Relaxed structures: Co2PdNiTe6

One point defect at a time was put into Co2PdNiTe6: Co vacancy (next to 1 Pd and 6 Te); Pd-on-Co antisite (next to 1 Pd and 6 Te); Te vacancy (site 2 of 2). The perfect cell has 30 atoms. Its lattice was held, and the atoms relaxed.

Co2PdNiTe6 (R3), relaxed in PBEsol:
{"group": "R3", "cell": {"a": 6.75, "c": 15.804}, "sites": [["Co", "3a", 0, 0, 0.182], ["Co", "3a", 0, 0, 0.6809], ["Ni", "3a", 0, 0, 0.9998], ["Pd", "3a", 0, 0, 0.4992], ["Te", "9b", 0.0026, 0.3424, 0.9287], ["Te", "9b", 0.025, 0.6834, 0.7575]]}

Co2PdNiTe6 (R3), relaxed in r2SCAN (doubtful: it relaxed to a cell whose proportions differ from the given one's by over 8%):
{"group": "R3", "cell": {"a": 6.655, "c": 17.145}, "sites": [["Co", "3a", 0, 0, 0.191], ["Co", "3a", 0, 0, 0.6888], ["Ni", "3a", 0, 0, 0.9937], ["Pd", "3a", 0, 0, 0.4918], ["Te", "9b", 0.0227, 0.3507, 0.261], ["Te", "9b", 0.0409, 0.6816, 0.7574]]}

A neutral Co vacancy (next to 1 Pd and 6 Te) in Co2PdNiTe6 (R3), 30-atom cell, relaxed in PBEsol:
29
Lattice="3.375 5.8457 0 3.375 -5.8457 0 0 0 -15.804" pbc="T T T"
Co 3.375 1.949 -15.603
Te 4.61 0.094 -14.385
Te 1.151 1.806 -14.385
Te 4.364 3.946 -14.385
Pd 3.375 -1.949 -13.171
Co 0 0 -12.953
Te 2.304 -3.92 -11.656
Te 5.618 -1.89 -11.656
Te 2.203 -0.035 -11.656
Ni 3.375 1.949 -10.521
Co 3.375 -1.949 -10.282
Te 4.397 0.04 -9.099
Te 1.211 2.018 -9.099
Te 4.517 3.788 -9.099
Pd 0 0 -7.796
Co 3.375 1.949 -7.735
Te 2.261 0.149 -6.345
Te 5.49 1.883 -6.345
Te 2.374 3.813 -6.345
Ni 3.375 -1.949 -5.303
Te 4.324 -3.875 -3.823
Te 1.232 -1.808 -3.823
Te 4.569 -0.163 -3.823
Pd 3.375 1.949 -2.677
Co 3.375 -1.949 -2.408
Te 2.234 -3.856 -1.164
Te 5.597 -1.983 -1.164
Te 2.294 -0.007 -1.164
Ni 0 0 -0.027

A neutral Co vacancy (next to 1 Pd and 6 Te) in Co2PdNiTe6 (R3), 30-atom cell, relaxed in r2SCAN (doubtful: it relaxed to a cell whose proportions differ from the given one's by over 8%):
29
Lattice="3.3275 5.7634 0 3.3275 -5.7634 0 0 0 -17.145" pbc="T T T"
Co 3.327 1.921 -16.752
Te 4.658 0.08 -15.584
Te 1.068 1.69 -15.584
Te 4.257 3.994 -15.584
Pd 3.327 -1.921 -14.401
Co 0 0 -13.856
Te 2.293 -3.758 -12.652
Te 5.435 -1.898 -12.652
Te 2.254 -0.107 -12.652
Ni 3.327 1.921 -11.463
Co 3.327 -1.921 -11.045
Te 4.312 0.094 -9.881
Te 1.252 1.982 -9.881
Te 4.418 3.688 -9.881
Pd 0 0 -8.571
Co 3.327 1.921 -8.361
Te 2.181 0.134 -6.972
Te 5.448 1.822 -6.972
Te 2.353 3.807 -6.972
Ni 3.327 -1.921 -5.919
Te 4.196 -3.66 -4.113
Te 1.387 -1.804 -4.113
Te 4.399 -0.3 -4.113
Pd 3.327 1.921 -3.027
Co 3.327 -1.921 -2.404
Te 2.302 0.117 -1.242
Te 5.403 1.935 -1.242
Te 2.278 3.711 -1.242
Ni 0 0 -0.098

A neutral Pd-on-Co antisite (next to 1 Pd and 6 Te) in Co2PdNiTe6 (R3), 30-atom cell, relaxed in PBEsol:
30
Lattice="3.375 5.8457 0 3.375 -5.8457 0 0 0 -15.804" pbc="T T T"
Ni 0 0 -15.752
Co 3.375 1.949 -15.534
Te 4.607 0.101 -14.336
Te 1.159 1.805 -14.336
Te 4.359 3.94 -14.336
Pd 3.375 -1.949 -13.173
Co 0 0 -12.921
Te 2.297 -3.917 -11.672
Te 5.618 -1.898 -11.672
Te 2.209 -0.031 -11.672
Ni 3.375 1.949 -10.553
Co 3.375 -1.949 -10.327
Te 4.376 0.035 -9.148
Te 1.217 2.038 -9.148
Te 4.531 3.772 -9.148
Pd 0 0 -7.95
Co 3.375 1.949 -7.777
Te 2.292 0.063 -6.494
Te 5.55 1.953 -6.494
Te 2.283 3.829 -6.494
Ni 3.375 -1.949 -5.425
Pd 0 0 -4.98
Te 4.394 -3.69 -3.793
Te 1.357 -1.96 -3.793
Te 4.374 -0.195 -3.793
Pd 3.375 1.949 -2.583
Co 3.375 -1.949 -2.22
Te 2.235 -3.869 -1.07
Te 5.608 -1.976 -1.07
Te 2.282 -0.001 -1.07

A neutral Pd-on-Co antisite (next to 1 Pd and 6 Te) in Co2PdNiTe6 (R3), 30-atom cell, relaxed in r2SCAN (doubtful: it relaxed to a cell whose proportions differ from the given one's by over 8%):
30
Lattice="3.3275 5.7634 0 3.3275 -5.7634 0 0 0 -17.145" pbc="T T T"
Co 3.327 1.921 -16.72
Te 4.649 0.082 -15.562
Te 1.074 1.696 -15.562
Te 4.259 3.985 -15.562
Pd 3.327 -1.921 -14.406
Co 0 0 -13.865
Te 2.3 -3.758 -12.678
Te 5.432 -1.892 -12.678
Te 2.25 -0.113 -12.678
Ni 3.327 1.921 -11.553
Co 3.327 -1.921 -11.093
Te 4.265 0.124 -9.923
Te 1.302 2.008 -9.923
Te 4.415 3.632 -9.923
Pd 0 0 -8.734
Co 3.327 1.921 -8.292
Te 2.154 0.038 -7.061
Te 5.545 1.847 -7.061
Te 2.283 3.879 -7.061
Ni 3.327 -1.921 -5.884
Pd 0 0 -5.326
Te 4.281 -3.574 -4.101
Te 1.419 -1.92 -4.101
Te 4.282 -0.269 -4.101
Pd 3.327 1.921 -2.923
Co 3.327 -1.921 -2.336
Te 2.297 0.103 -1.179
Te 5.417 1.938 -1.179
Te 2.268 3.723 -1.179
Ni 0 0 -0.049

A neutral Te vacancy (site 2 of 2) in Co2PdNiTe6 (R3), 30-atom cell, relaxed in PBEsol:
29
Lattice="3.375 5.8457 0 3.375 -5.8457 0 0 0 -15.804" pbc="T T T"
Ni 3.38 5.81 -15.792
Co 3.373 1.939 -15.557
Te 1.126 1.796 -14.364
Te 4.603 0.085 -14.339
Te 4.326 3.924 -14.316
Pd 3.357 -1.955 -13.17
Co 6.71 -0.01 -12.908
Te 2.194 0.047 -11.674
Te 5.547 -1.912 -11.551
Te 2.45 -3.921 -11.487
Ni 3.456 1.965 -10.636
Co 3.264 -1.799 -10.394
Te 4.31 0.095 -9.096
Te 4.48 3.742 -9.112
Pd 6.73 -0.005 -7.944
Co 3.481 1.946 -7.571
Te 2.197 0.078 -6.507
Te 2.274 3.844 -6.463
Te 2.287 -3.944 -6.437
Ni 3.363 -1.922 -5.294
Co 3.373 5.813 -5.029
Te 4.389 -3.841 -3.89
Te 1.256 -1.853 -3.841
Te 4.539 -0.167 -3.838
Pd 3.394 1.935 -2.663
Co 3.39 -1.983 -2.394
Te 2.24 -3.865 -1.11
Te 2.304 -0.028 -1.138
Te 2.218 3.829 -1.121

A neutral Te vacancy (site 2 of 2) in Co2PdNiTe6 (R3), 30-atom cell, relaxed in r2SCAN (doubtful: it relaxed to a cell whose proportions differ from the given one's by over 8%):
29
Lattice="3.3275 5.7634 0 3.3275 -5.7634 0 0 0 -17.145" pbc="T T T"
Co 3.324 1.911 -16.719
Te 4.637 0.064 -15.54
Te 1.055 1.697 -15.545
Te 4.255 3.965 -15.531
Pd 3.319 -1.927 -14.304
Co 6.62 -0.023 -13.854
Te 2.194 -0.018 -12.653
Te 2.381 -3.801 -12.514
Te 5.407 -1.906 -12.536
Ni 3.384 1.925 -11.568
Co 3.197 -1.79 -11.209
Te 4.193 0.158 -9.896
Te 4.35 3.629 -9.903
Pd 6.636 0.016 -8.766
Co 3.452 1.912 -8.143
Te 2.076 0.069 -7.096
Te 2.344 -3.974 -7.037
Te 2.306 3.875 -7.003
Ni 3.34 -1.926 -5.849
Co 0.012 -0.011 -5.384
Te 4.281 -3.705 -4.204
Te 1.359 -1.834 -4.187
Te 4.415 -0.242 -4.192
Pd 3.359 1.917 -3.008
Co 3.351 -1.94 -2.441
Te 2.321 0.1 -1.245
Te 5.426 1.94 -1.214
Te 2.273 3.686 -1.216
Ni 3.338 5.743 -0.068
